Relaxed structures: In3GaN2As2

In In3GaN2As2, a fraction x of the As atoms was replaced by Sb. Every composition used one cell of 8 atoms with 2 of these sites, and the atoms and the lattice relaxed.

In3GaN2As2 (Cm), relaxed in BEEF-vdW (VASP):
{"group": "Cm", "cell": {"a": 12.613, "b": 3.908, "c": 6.887, "beta": 98.96}, "sites": [["As", "2a", 0.251, 0.5, 0.2629], ["As", "2a", 0.4873, 0.5, 0.9729], ["Ga", "2a", 0.4178, 0, 0.7668], ["In", "2a", 0.1793, 0.5, 0.6014], ["In", "2a", 0.1993, 0, 0.0179], ["In", "2a", 0.4596, 0.5, 0.3617], ["N", "2a", 0.0001, 0.5, 0.5352], ["N", "2a", 0.2556, 0, 0.7312]]}

In3GaN2As2 (Cm), relaxed in r2SCAN+SOC (our DFT code):
{"group": "Cm", "cell": {"a": 12.383, "b": 3.847, "c": 6.744, "beta": 99.11}, "sites": [["As", "2a", 0.251, 0.5, 0.2645], ["As", "2a", 0.487, 0.5, 0.9713], ["Ga", "2a", 0.4175, 0, 0.7653], ["In", "2a", 0.1794, 0.5, 0.6035], ["In", "2a", 0.1997, 0, 0.0198], ["In", "2a", 0.4603, 0.5, 0.3609], ["N", "2a", 0, 0.5, 0.5336], ["N", "2a", 0.2551, 0, 0.7312]]}

In3GaN2As2 (Cm), relaxed in HSE12s (our DFT code):
{"group": "Cm", "cell": {"a": 12.331, "b": 3.83, "c": 6.724, "beta": 99.06}, "sites": [["As", "2a", 0.2512, 0.5, 0.2643], ["As", "2a", 0.4872, 0.5, 0.9726], ["Ga", "2a", 0.4171, 0, 0.7643], ["In", "2a", 0.1793, 0.5, 0.6032], ["In", "2a", 0.2, 0, 0.0194], ["In", "2a", 0.4605, 0.5, 0.3618], ["N", "2a", 0.0004, 0.5, 0.5333], ["N", "2a", 0.2543, 0, 0.7311]]}

In3GaN2As2 (Cm), relaxed in LDA (CP2K):
{"group": "Cm", "cell": {"a": 12.3, "b": 3.804, "c": 6.7, "beta": 99.09}, "sites": [["As", "2a", 0.2514, 0.5, 0.2634], ["As", "2a", 0.4869, 0.5, 0.9739], ["Ga", "2a", 0.4176, 0, 0.7666], ["In", "2a", 0.1793, 0.5, 0.602], ["In", "2a", 0.1989, 0, 0.0177], ["In", "2a", 0.4606, 0.5, 0.3619], ["N", "2a", 0.0001, 0.5, 0.5348], ["N", "2a", 0.2552, 0, 0.7297]]}

In3GaN2SbAs (Cm), relaxed in r2SCAN (our DFT code):
{"group": "Cm", "cell": {"a": 12.608, "b": 3.91, "c": 6.912, "beta": 98.87}, "sites": [["As", "2a", 0.2522, 0.5, 0.2678], ["Ga", "2a", 0.4106, 0, 0.7485], ["In", "2a", 0.1758, 0.5, 0.6014], ["In", "2a", 0.2123, 0, 0.022], ["In", "2a", 0.4587, 0.5, 0.3742], ["N", "2a", 0.2519, 0, 0.7252], ["N", "2a", 0.4986, 0, 0.5339], ["Sb", "2a", 0.4899, 0.5, 0.977]]}

In3GaN2SbAs (Cm), relaxed in PBEsol (our DFT code):
{"group": "Cm", "cell": {"a": 12.55, "b": 3.864, "c": 6.941, "beta": 98.55}, "sites": [["As", "2a", 0.2515, 0.5, 0.2677], ["Ga", "2a", 0.4101, 0, 0.7464], ["In", "2a", 0.1754, 0.5, 0.6016], ["In", "2a", 0.2137, 0, 0.0203], ["In", "2a", 0.4586, 0.5, 0.3748], ["N", "2a", 0.2516, 0, 0.7244], ["N", "2a", 0.4986, 0, 0.5345], ["Sb", "2a", 0.4904, 0.5, 0.9802]]}

In3GaN2SbAs (Cm), relaxed in BEEF-vdW (VASP):
{"group": "Cm", "cell": {"a": 12.838, "b": 3.954, "c": 7.091, "beta": 98.47}, "sites": [["As", "2a", 0.252, 0.5, 0.2661], ["Ga", "2a", 0.4107, 0, 0.7484], ["In", "2a", 0.1757, 0.5, 0.5994], ["In", "2a", 0.2123, 0, 0.02], ["In", "2a", 0.4578, 0.5, 0.3746], ["N", "2a", 0.2526, 0, 0.7259], ["N", "2a", 0.4984, 0, 0.5358], ["Sb", "2a", 0.4904, 0.5, 0.9798]]}

In3GaN2SbAs (Cm), relaxed in r2SCAN+SOC (our DFT code):
{"group": "Cm", "cell": {"a": 12.607, "b": 3.91, "c": 6.908, "beta": 98.89}, "sites": [["As", "2a", 0.2523, 0.5, 0.2678], ["Ga", "2a", 0.4106, 0, 0.7485], ["In", "2a", 0.1758, 0.5, 0.6013], ["In", "2a", 0.2123, 0, 0.0221], ["In", "2a", 0.4587, 0.5, 0.3742], ["N", "2a", 0.2518, 0, 0.7253], ["N", "2a", 0.4986, 0, 0.5339], ["Sb", "2a", 0.4899, 0.5, 0.977]]}

In3GaN2SbAs (Cm), relaxed in HSE06 (our DFT code):
{"group": "Cm", "cell": {"a": 12.575, "b": 3.912, "c": 6.886, "beta": 98.97}, "sites": [["As", "2a", 0.2524, 0.5, 0.2679], ["Ga", "2a", 0.4108, 0, 0.7489], ["In", "2a", 0.1757, 0.5, 0.6017], ["In", "2a", 0.2122, 0, 0.0224], ["In", "2a", 0.4588, 0.5, 0.3738], ["N", "2a", 0.2512, 0, 0.7256], ["N", "2a", 0.4991, 0, 0.5329], ["Sb", "2a", 0.4897, 0.5, 0.9768]]}

In3GaN2SbAs (Cm), relaxed in HSE12s (our DFT code):
{"group": "Cm", "cell": {"a": 12.542, "b": 3.899, "c": 6.873, "beta": 98.95}, "sites": [["As", "2a", 0.2525, 0.5, 0.2678], ["Ga", "2a", 0.4105, 0, 0.7482], ["In", "2a", 0.1757, 0.5, 0.6015], ["In", "2a", 0.2123, 0, 0.0218], ["In", "2a", 0.4591, 0.5, 0.3747], ["N", "2a", 0.2511, 0, 0.7253], ["N", "2a", 0.4991, 0, 0.5334], ["Sb", "2a", 0.4897, 0.5, 0.9774]]}

In3GaN2SbAs (Cm), relaxed in LDA (CP2K):
{"group": "Cm", "cell": {"a": 12.504, "b": 3.851, "c": 6.878, "beta": 98.83}, "sites": [["As", "2a", 0.252, 0.5, 0.2667], ["Ga", "2a", 0.4107, 0, 0.7491], ["In", "2a", 0.1757, 0.5, 0.6], ["In", "2a", 0.2121, 0, 0.0199], ["In", "2a", 0.4584, 0.5, 0.3748], ["N", "2a", 0.2519, 0, 0.7239], ["N", "2a", 0.4988, 0, 0.5353], ["Sb", "2a", 0.4902, 0.5, 0.9803]]}

In3GaN2Sb2 (Cm), relaxed in r2SCAN (our DFT code):
{"group": "Cm", "cell": {"a": 12.735, "b": 3.958, "c": 7.158, "beta": 98.53}, "sites": [["Ga", "2a", 0.4116, 0, 0.7505], ["In", "2a", 0.1755, 0.5, 0.6111], ["In", "2a", 0.205, 0, 0.9976], ["In", "2a", 0.4676, 0.5, 0.3836], ["N", "2a", 0.0006, 0.5, 0.5432], ["N", "2a", 0.2533, 0, 0.7204], ["Sb", "2a", 0.2505, 0.5, 0.2648], ["Sb", "2a", 0.4858, 0.5, 0.9789]]}

In3GaN2Sb2 (Cm), relaxed in PBEsol (our DFT code):
{"group": "Cm", "cell": {"a": 12.641, "b": 3.917, "c": 7.174, "beta": 98.28}, "sites": [["Ga", "2a", 0.412, 0, 0.7497], ["In", "2a", 0.1757, 0.5, 0.612], ["In", "2a", 0.2052, 0, 0.9956], ["In", "2a", 0.468, 0.5, 0.3839], ["N", "2a", 0.0007, 0.5, 0.5431], ["N", "2a", 0.2534, 0, 0.7191], ["Sb", "2a", 0.2497, 0.5, 0.2647], ["Sb", "2a", 0.4852, 0.5, 0.9819]]}

In3GaN2Sb2 (Cm), relaxed in HSE06 (our DFT code):
{"group": "Cm", "cell": {"a": 12.695, "b": 3.954, "c": 7.134, "beta": 98.53}, "sites": [["Ga", "2a", 0.4115, 0, 0.7504], ["In", "2a", 0.1755, 0.5, 0.6108], ["In", "2a", 0.2055, 0, 0.9986], ["In", "2a", 0.4673, 0.5, 0.3832], ["N", "2a", 0.0009, 0.5, 0.5422], ["N", "2a", 0.2526, 0, 0.7207], ["Sb", "2a", 0.2506, 0.5, 0.2646], ["Sb", "2a", 0.4861, 0.5, 0.9796]]}

In3GaN2Sb2 (Cm), relaxed in HSE12s (our DFT code):
{"group": "Cm", "cell": {"a": 12.661, "b": 3.941, "c": 7.122, "beta": 98.5}, "sites": [["Ga", "2a", 0.4112, 0, 0.7496], ["In", "2a", 0.1754, 0.5, 0.6107], ["In", "2a", 0.2056, 0, 0.998], ["In", "2a", 0.4676, 0.5, 0.384], ["N", "2a", 0.001, 0.5, 0.5426], ["N", "2a", 0.2524, 0, 0.7205], ["Sb", "2a", 0.2508, 0.5, 0.2646], ["Sb", "2a", 0.486, 0.5, 0.98]]}

In3GaN2Sb2 (Cm), relaxed in LDA (CP2K):
{"group": "Cm", "cell": {"a": 12.617, "b": 3.899, "c": 7.099, "beta": 98.49}, "sites": [["Ga", "2a", 0.412, 0, 0.7517], ["In", "2a", 0.1756, 0.5, 0.6104], ["In", "2a", 0.204, 0, 0.9962], ["In", "2a", 0.4679, 0.5, 0.3832], ["N", "2a", 0.0007, 0.5, 0.5434], ["N", "2a", 0.2535, 0, 0.7191], ["Sb", "2a", 0.2509, 0.5, 0.2645], ["Sb", "2a", 0.4855, 0.5, 0.9814]]}
